Relaxed structures: Ba3Sc2TaO9

One point defect at a time was put into Ba3Sc2TaO9: Ba-on-Sc antisite; Ta-on-Sc antisite; Sc-on-Ba antisite (site 1 of 2). The perfect cell has 30 atoms. Its lattice was held, and the atoms relaxed.

A neutral Ba-on-Sc antisite in Ba3Sc2TaO9 (P-3m1), 30-atom cell, relaxed in r2SCAN:
30
Lattice="5.8502 0 0 -2.9251 5.0664 0 0 0 14.3815" pbc="T T T"
Ba 0.023 0.033 0.011
O 0.049 5.051 0.004
Sc 2.939 1.702 1.107
Ba 0.028 3.401 2.195
O 2.864 3.506 2.186
O 1.394 0.894 2.352
O 4.436 0.939 2.442
Ta 5.827 0.027 3.492
O -1.552 3.899 4.212
Ba 2.854 1.724 4.489
O 1.568 4.135 4.507
O 0.251 1.279 4.912
Ba -0.123 3.498 6.081
O 3.27 0.699 6.967
O 3.952 1.989 6.986
Ba -0.045 0.108 7.383
O 1.236 2.513 7.765
Sc 2.806 1.768 8.736
O 4.522 0.808 9.607
O 1.515 0.642 9.732
O 3.05 3.444 9.74
Ba -0.009 3.395 9.859
Ta 0.002 0.015 10.911
O 0.024 1.686 11.897
O 1.476 4.285 11.917
O -1.559 4.28 12.062
Ba 2.947 1.699 12.169
Sc 0.003 3.395 13.25
O -1.413 2.474 14.329
O 1.517 2.516 14.277

A neutral Ba-on-Sc antisite in Ba3Sc2TaO9 (P-3m1), 30-atom cell, relaxed in PBEsol:
30
Lattice="5.8132 0 0 -2.9066 5.0344 0 0 0 14.2943" pbc="T T T"
Ba 0.026 0.04 0.018
O 0.044 5.016 0.017
Sc 2.925 1.697 1.104
Ba 0.036 3.384 2.174
O 2.856 3.496 2.16
O 1.384 0.908 2.345
O 4.406 0.945 2.44
Ta 5.793 0.029 3.481
O -1.526 3.847 4.171
Ba 2.832 1.718 4.453
O 1.552 4.074 4.472
O 0.266 1.25 4.927
Ba -0.126 3.483 6.043
O 3.252 0.701 6.899
O 3.923 1.988 6.922
Ba -0.047 0.119 7.351
O 1.194 2.479 7.727
Sc 2.787 1.754 8.672
O 4.495 0.815 9.532
O 1.515 0.613 9.66
O 3.017 3.414 9.684
Ba -0.015 3.374 9.807
Ta -0.001 0.017 10.845
O 0.035 1.694 11.817
O 1.445 4.275 11.847
O -1.556 4.25 12.003
Ba 2.929 1.692 12.103
Sc 0.005 3.376 13.173
O -1.392 2.436 14.239
O 1.519 2.503 14.182

A neutral Ta-on-Sc antisite in Ba3Sc2TaO9 (P-3m1), 30-atom cell, relaxed in r2SCAN:
30
Lattice="5.8502 0 0 -2.9251 5.0664 0 0 0 14.3815" pbc="T T T"
O -1.46 2.535 0.017
O 1.46 2.535 0.017
O 0 5.063 0.017
Sc 2.925 1.689 1.122
Ba 0 3.378 2.281
O 1.407 0.812 2.533
O 4.443 0.812 2.533
O 2.925 3.442 2.533
Ta 0 0 3.564
O 0 1.691 4.826
Ba 2.925 1.689 4.791
O -1.461 4.221 4.826
O 1.461 4.221 4.826
Ta 0 3.378 6.032
O -1.41 2.563 7.109
O 1.41 2.563 7.109
O 0 5.006 7.109
Ba 0 0 7.239
Sc 2.925 1.689 8.436
O 1.417 0.818 9.567
O 4.433 0.818 9.567
Ba 0 3.378 9.642
O 2.925 3.43 9.567
Ta 0 0 10.788
O 0 1.63 11.887
O -1.513 4.251 11.887
O 1.513 4.251 11.887
Ba 2.925 1.689 12.057
Sc 0 3.378 13.234
Ba 0 0 14.338

A neutral Ta-on-Sc antisite in Ba3Sc2TaO9 (P-3m1), 30-atom cell, relaxed in PBEsol:
30
Lattice="5.8132 0 0 -2.9066 5.0344 0 0 0 14.2943" pbc="T T T"
O -1.45 2.519 0.017
O 1.45 2.519 0.017
O 0 5.031 0.017
Sc 2.907 1.678 1.121
Ba 0 3.356 2.252
O 1.408 0.813 2.512
O 4.405 0.813 2.512
O 2.907 3.409 2.512
Ta 0 0 3.543
O 0 1.678 4.797
Ba 2.907 1.678 4.759
O -1.454 4.195 4.797
O 1.454 4.195 4.797
Ta 0 3.356 5.995
O -1.409 2.542 7.07
O 1.409 2.542 7.07
O 0 4.984 7.07
Ba 0 0 7.2
Sc 2.907 1.678 8.38
O 1.409 0.813 9.505
O 4.404 0.813 9.505
O 2.907 3.407 9.505
Ba 0 3.356 9.589
Ta 0 0 10.721
O 0 1.629 11.821
O -1.496 4.22 11.821
O 1.496 4.22 11.821
Ba 2.907 1.678 11.993
Sc 0 3.356 13.15
Ba 0 0 14.248

A neutral Sc-on-Ba antisite (site 1 of 2) in Ba3Sc2TaO9 (P-3m1), 30-atom cell, relaxed in r2SCAN:
30
Lattice="5.8502 0 0 -2.9251 5.0664 0 0 0 14.3815" pbc="T T T"
O 0.532 4.989 0.128
Sc 2.838 1.634 1.167
Ba -0.013 3.333 2.351
O 2.859 3.394 2.394
O 1.533 0.713 2.546
O 4.504 0.909 2.469
Ta 2.916 5.018 3.513
O 1.483 4.23 4.702
O 0.032 1.565 4.773
Ba 2.923 1.648 4.815
O -1.559 4.148 4.756
Sc -0.003 3.347 5.984
Ba 2.919 5.047 7.121
O 1.494 2.56 7.197
O -0.015 5.054 7.205
O -1.422 2.511 7.265
Sc 2.922 1.674 8.358
Ba -0.022 3.388 9.495
O 1.347 0.893 9.655
O 4.368 0.759 9.757
O 2.908 3.436 9.753
Ta 0.023 0.023 10.775
O -1.356 4.405 11.943
O -0.076 1.674 12.012
Ba 2.834 1.795 11.973
O 1.745 4.333 12.25
Sc 0.015 3.521 13.225
Sc 5.36 0.708 13.878
O 4.36 2.428 14.26
O 1.16 1.926 14.364

A neutral Sc-on-Ba antisite (site 1 of 2) in Ba3Sc2TaO9 (P-3m1), 30-atom cell, relaxed in PBEsol:
30
Lattice="5.8132 0 0 -2.9066 5.0344 0 0 0 14.2943" pbc="T T T"
O 0.527 4.948 0.145
Sc 2.818 1.63 1.156
Ba -0.015 3.317 2.342
O 4.483 0.929 2.442
O 2.836 3.371 2.372
O 1.546 0.707 2.543
Ta 2.896 4.99 3.493
O -1.563 4.11 4.74
O 1.454 4.212 4.665
O 0.034 1.558 4.754
Ba 2.902 1.64 4.785
Sc -0.003 3.328 5.945
O 1.499 2.559 7.144
Ba 2.9 5.016 7.069
O -1.398 2.491 7.236
O -0.017 5.026 7.158
Sc 2.904 1.664 8.31
Ba -0.023 3.366 9.427
O 1.327 0.896 9.575
O 4.315 0.742 9.71
O 2.882 3.398 9.696
Ta 0.025 0.021 10.713
O -1.317 4.374 11.846
O -0.065 1.667 11.938
Ba 2.816 1.779 11.891
O 1.758 4.299 12.207
Sc 0.019 3.492 13.148
Sc 5.317 0.695 13.802
O 4.317 2.414 14.155
O 1.14 1.908 14.284
